Magnetic moments of Tm2Fe17C3 (R-3m)

The starting structure is Materials Project mp-1191478.

Method
VASP relaxed the atoms and the lattice in PBE, with PBE PAW potentials (C, Fe_pv, Tm_3), a 520 eV cutoff, Gaussian smearing of 0.1 eV and 4×4×4 k-points along the computed cell's own vectors. The spins are collinear and spin–orbit coupling is left out, so no moment has an orbital part. An atom's moment is the part within a sphere round it, so the atoms' moments needn't add up to the cell's. In a test, such moments on V to Ni lay typically 0.2 to 0.4 μB from measured ordered moments.

Computing times, on virtual CPUs of a shared Intel Xeon server
Method | k-points | Work | Runs | Total CPU time
PBE (VASP) | 4×4×4 | 1 cell of 22 atoms, relaxed | 2 | 56 min
A total includes any relaxation, mostly from another method's geometry, and further runs for band edges, spin states, other properties or references, whose cells and meshes can differ.

The 4f electrons of Tm are frozen in the core, as in Tm³⁺, so no computed moment includes theirs. By Hund's rules the free ion has 7 μB, from spin and orbit together, and a crystal's field can lower that. The PBE formation energy is against the pure elements, each relaxed by the same method, and has no fitted corrections. In a test on known compounds, such values lay typically 0.05 eV per atom from measured enthalpies, and over 0.18 in one case of ten. It doesn't show whether the crystal is stable against other compounds.

Structure
The crystal is trigonal (R-3m). Its 22-atom cell in JSON:
{"lattice_angstrom": [[4.2834, 2.473, 4.1648], [-4.2834, 2.473, 4.1648], [0.0, -4.946, 4.1648]], "species": ["C", "C", "C", "Fe", "Fe", "Fe", "Fe", "Fe", "Fe", "Fe", "Fe", "Fe", "Fe", "Fe", "Fe", "Fe", "Fe", "Fe", "Fe", "Fe", "Tm", "Tm"], "fractional": [[0.5, 0.0, 0.5], [0.5, 0.5, 0.0], [0.0, 0.5, 0.5], [0.0, 0.5, 0.0], [0.0, 0.0, 0.5], [0.5, 0.0, 0.0], [0.2838, 0.0, 0.7162], [0.7162, 0.2838, 0.0], [0.0, 0.7162, 0.2838], [0.2838, 0.7162, 0.0], [0.0, 0.2838, 0.7162], [0.7162, 0.0, 0.2838], [0.3443, 0.8543, 0.3443], [0.3443, 0.3443, 0.8543], [0.8543, 0.3443, 0.3443], [0.6557, 0.1457, 0.6557], [0.6557, 0.6557, 0.1457], [0.1457, 0.6557, 0.6557], [0.9041, 0.9041, 0.9041], [0.0959, 0.0959, 0.0959], [0.6574, 0.6574, 0.6574], [0.3426, 0.3426, 0.3426]]}

Spin moments in μB, without the 4f electrons of Tm, in the same order of atoms:
PBE: −0.12 −0.12 −0.12 2.44 2.44 2.44 1.72 1.72 1.72 1.72 1.72 1.72 2.15 2.15 2.15 2.15 2.15 2.15 2.60 2.60 −0.32 −0.32

Results
Net spin moment of the 22-atom cell, without the 4f electrons of Tm: PBE gives 34.05 μB
Formation energy: PBE gives −0.093 eV/atom
Volume: PBE gives 12.03 Å³ per atom

In PBE the state given has parallel spins, and no gap or one of under 0.1 eV. Its spins started with sizes of 3 μB on Fe. The crystal was relaxed from a start with parallel spins. No other order was tried, so the true one is left open. The relaxation kept the symmetry of the atoms and their starting spins. Any distortions of under 0.02 Å were then averaged out.